MgHg3O4 (Pm)

This crystal was built from MgZn3O4 (Pm; itself made from ZnO by substitution) by replacing Zn by Hg.

PBEsol: plane-wave DFT (VASP), gave the structure
SevenNet-l3i5: machine-learned potential, relaxed for itself

Computing times, on virtual CPUs of a shared server
Method | k-points | One run
PBEsol (VASP) | 5×8×5 | 85 s on 2 CPUs
revTPSS (VASP) | 5×8×5 | 5.3 min on 4 CPUs
SevenNet-l3i5 | n/a | under 1 s on 1 CPU
One run is the wall time to compute the 8-atom cell from scratch, at fixed geometry with those k-points, plus any analysis of its bands, orbitals and charges, which differs between methods.

data_MgHg3O4
_symmetry_space_group_name_H-M 'Pm'
_symmetry_Int_Tables_number 6
_cell_length_a 5.85
_cell_length_b 3.501
_cell_length_c 6.243
_cell_angle_alpha 90
_cell_angle_beta 90.32
_cell_angle_gamma 90
loop_
_atom_site_label
_atom_site_fract_x
_atom_site_fract_y
_atom_site_fract_z
O1 0.8874 0.5 0.63
O2 0.3801 0 0.844
O3 0.9027 0 0.1957
O4 0.3349 0.5 0.3277
Mg1 0.9998 0.5 0.3299
Hg1 0.5025 0.5 0.6515
Hg2 0.9933 0 0.8421
Hg3 0.5205 0 0.1792

Mg has 4 O at 1.96 to 2.02 Å; Hg has 4 O at 2.24 to 2.28 Å.

Property | Method and value
Formation energy (eV/atom) | PBEsol gives −0.830
Volume per atom (Å³) | PBEsol gives 15.98, SevenNet-l3i5 gives 16.80
Bulk modulus (GPa) | SevenNet-l3i5 gives 90

It has no band gap in PBEsol.

At 0 K, SevenNet-l3i5 finds no imaginary vibration in a supercell of 64 atoms.